Relaxed structures: Mn4Ir3RhSi4

A uniaxial stress strained Mn4Ir3RhSi4 along [010]. Positive strain is tensile. Indices refer to the conventional cell of the ordered crystal (Pm). The atoms and the rest of the lattice relaxed, so that the only stress is the imposed one.

Mn4Ir3RhSi4 (Pm), -0.8% uniaxial strain along [010], spin-polarized, relaxed in PBE (VASP):
{"group": "Pm", "cell": {"a": 6.042, "b": 3.818, "c": 7.26, "beta": 90.03}, "sites": [["Ir", "1a", 0.1637, 0, 0.5635], ["Ir", "1b", 0.3389, 0.5, 0.0651], ["Ir", "1b", 0.8352, 0.5, 0.437], ["Mn", "1a", 0.0304, 0, 0.1791], ["Mn", "1a", 0.5334, 0, 0.3164], ["Mn", "1b", 0.4674, 0.5, 0.682], ["Mn", "1b", 0.9701, 0.5, 0.822], ["Rh", "1a", 0.6615, 0, 0.9346], ["Si", "1a", 0.2653, 0, 0.878], ["Si", "1a", 0.7663, 0, 0.6248], ["Si", "1b", 0.232, 0.5, 0.3761], ["Si", "1b", 0.7357, 0.5, 0.1212]]}

Mn4Ir3RhSi4 (Pm), -1.6% uniaxial strain along [010], spin-polarized, relaxed in PBE (VASP):
{"group": "Pm", "cell": {"a": 6.064, "b": 3.787, "c": 7.28, "beta": 90.03}, "sites": [["Ir", "1a", 0.1636, 0, 0.564], ["Ir", "1b", 0.3394, 0.5, 0.0659], ["Ir", "1b", 0.8354, 0.5, 0.4365], ["Mn", "1a", 0.0303, 0, 0.178], ["Mn", "1a", 0.5338, 0, 0.317], ["Mn", "1b", 0.4672, 0.5, 0.6814], ["Mn", "1b", 0.9701, 0.5, 0.8231], ["Rh", "1a", 0.6609, 0, 0.9339], ["Si", "1a", 0.2655, 0, 0.8774], ["Si", "1a", 0.7671, 0, 0.6257], ["Si", "1b", 0.2312, 0.5, 0.3753], ["Si", "1b", 0.7355, 0.5, 0.1218]]}

Mn4Ir3RhSi4 (Pm), -2.4% uniaxial strain along [010], spin-polarized, relaxed in PBE (VASP):
{"group": "Pm", "cell": {"a": 6.087, "b": 3.756, "c": 7.301, "beta": 90.02}, "sites": [["Ir", "1a", 0.1628, 0, 0.4349], ["Ir", "1b", 0.3392, 0.5, 0.934], ["Ir", "1b", 0.8361, 0.5, 0.5646], ["Mn", "1a", 0.0307, 0, 0.8221], ["Mn", "1a", 0.5335, 0, 0.6814], ["Mn", "1b", 0.4676, 0.5, 0.3201], ["Mn", "1b", 0.9698, 0.5, 0.1768], ["Rh", "1a", 0.6611, 0, 0.0662], ["Si", "1a", 0.2669, 0, 0.1235], ["Si", "1a", 0.767, 0, 0.3738], ["Si", "1b", 0.2313, 0.5, 0.6251], ["Si", "1b", 0.734, 0.5, 0.8773]]}

Mn4Ir3RhSi4 (Pm), -2.4% uniaxial strain along [010], other dimensions held, spin-polarized, relaxed in PBE (VASP):
{"group": "Pm", "cell": {"a": 6.023, "b": 3.756, "c": 7.241, "beta": 90.02}, "sites": [["Ir", "1a", 0.163, 0, 0.5641], ["Ir", "1b", 0.3394, 0.5, 0.0653], ["Ir", "1b", 0.8358, 0.5, 0.4363], ["Mn", "1a", 0.0308, 0, 0.1788], ["Mn", "1a", 0.5336, 0, 0.3174], ["Mn", "1b", 0.4674, 0.5, 0.6812], ["Mn", "1b", 0.9696, 0.5, 0.8223], ["Rh", "1a", 0.661, 0, 0.9345], ["Si", "1a", 0.2638, 0, 0.8771], ["Si", "1a", 0.7643, 0, 0.6259], ["Si", "1b", 0.2339, 0.5, 0.3754], ["Si", "1b", 0.7373, 0.5, 0.1217]]}
